HfNbCGa (P63mc)

HfNbCGa was modelled from HfNbCSn (P63mc) by replacing Sn by Ga.

Method
Our DFT code relaxed the cell in r2SCAN, with our DFT code's soft PAW datasets, plane waves to 500 eV, Gaussian smearing of 0.1 eV. A copy was also relaxed with PBEsol (our DFT code) and the machine-learned potential MACE-MPA-0.

Computing times, on virtual CPUs of a shared AMD EPYC server
Method | k-points | One run
r2SCAN (our DFT code) | 14×14×3 | 61 s on 1 CPU
PBEsol (our DFT code) | 14×14×3 | 45 s on 1 CPU
OFR2 (VASP) | 14×14×3 | not given
MS2 (GPAW) | 14×14×3 | not given
HSE06 (our DFT code) | 11×11×3 | 59 s on 8 CPUs
HISS (our DFT code) | 11×11×3 | 56 s on 8 CPUs
MACE-MPA-0 | n/a | under 1 s on 1 CPU
One run is the wall time to compute the 8-atom cell from scratch, at fixed geometry with those k-points, plus any analysis of its bands, orbitals and charges, which differs between methods.

The formation energy's elemental references include diamond-cubic C. The resistivity is only the part that phonons cause in a perfect, ordered crystal, by the Boltzmann equation with harmonic phonons and no thermal expansion. In tests, half of 74 compounds measured 1.1 to 2 times r2SCAN's value, or 1.2 to 2.1 times PBEsol's, in part from their defects. A quarter measured more, carbides often several times as much, and a few about a third less than was computed. Spin-orbit coupling is left out, and can matter with Hf: in tests with Ta, W, Re, Ir and Pt, leaving it out put the resistivity 4 to 36% low. The mean over directions is the inverse of the mean conductivity, and is near a polycrystal's value.

Structure
The crystal is hexagonal, P63mc (No. 186), with a = 3.188 Å, c = 13.823 Å. Its sites are C 2a (0, 0, 0.4135); Nb 2b (1/3, 2/3, 0.3252); Ga 2b (2/3, 1/3, 0.1691); Hf 2b (1/3, 2/3, 0.0061).

Properties
Formation energy (eV/atom): r2SCAN gives −0.767, PBEsol gives −0.729, MACE-MPA-0 gives −0.665
Volume per atom (Å³): r2SCAN gives 15.21, PBEsol gives 14.92, MACE-MPA-0 gives 15.61
Resistivity from phonons at 300 K (mean over directions), in μΩ cm: r2SCAN gives 23.6, PBEsol gives 21.5
Bulk modulus (GPa): PBEsol gives 173, MACE-MPA-0 gives 149

It has no band gap in r2SCAN, and the states at the Fermi level are mainly Nb d and Hf d. It has none in HSE06 or HISS either.

Stability
At 0 K, r2SCAN finds no imaginary vibration in a supercell of 400 atoms.